Relaxed structures: ZnTe

In ZnTe, a fraction x of the Te atoms was replaced by S. Every composition used one cell of 8 atoms with 4 of these sites, and the atoms and the lattice relaxed.

ZnTe (F-43m), relaxed in WC (SIESTA):
{"group": "F-43m", "cell": {"a": 6.13}, "sites": [["Te", "4d", 0.25, 0.25, 0.75], ["Zn", "4b", 0, 0, 0.5]]}

Zn4Te3S (P-43m), relaxed in PBEsol (VASP):
{"group": "P-43m", "cell": {"a": 5.894}, "sites": [["S", "1b", 0.5, 0.5, 0.5], ["Te", "3d", 0, 0, 0.5], ["Zn", "4e", 0.2663, 0.2663, 0.2663]]}

Zn4Te3S (P-43m), relaxed in WC (SIESTA):
{"group": "P-43m", "cell": {"a": 5.946}, "sites": [["S", "1b", 0.5, 0.5, 0.5], ["Te", "3d", 0, 0, 0.5], ["Zn", "4e", 0.2676, 0.2676, 0.2676]]}

Zn2TeS (P-4m2), relaxed in LDA (GPAW):
{"group": "P-4m2", "cell": {"a": 3.993, "c": 5.613}, "sites": [["S", "1b", 0.5, 0.5, 0], ["Te", "1d", 0, 0, 0.5], ["Zn", "2g", 0, 0.5, 0.7814]]}

Zn2TeS (P-4m2), relaxed in WC (SIESTA):
{"group": "P-4m2", "cell": {"a": 4.083, "c": 5.739}, "sites": [["S", "1b", 0.5, 0.5, 0], ["Te", "1d", 0, 0, 0.5], ["Zn", "2g", 0, 0.5, 0.7845]]}

Zn4TeS3 (P-43m), relaxed in PBEsol (VASP):
{"group": "P-43m", "cell": {"a": 5.541}, "sites": [["S", "3d", 0, 0, 0.5], ["Te", "1b", 0.5, 0.5, 0.5], ["Zn", "4e", 0.2347, 0.2347, 0.2347]]}

Zn4TeS3 (P-43m), relaxed in WC (SIESTA):
{"group": "P-43m", "cell": {"a": 5.584}, "sites": [["S", "3d", 0, 0, 0.5], ["Te", "1b", 0.5, 0.5, 0.5], ["Zn", "4e", 0.2341, 0.2341, 0.2341]]}
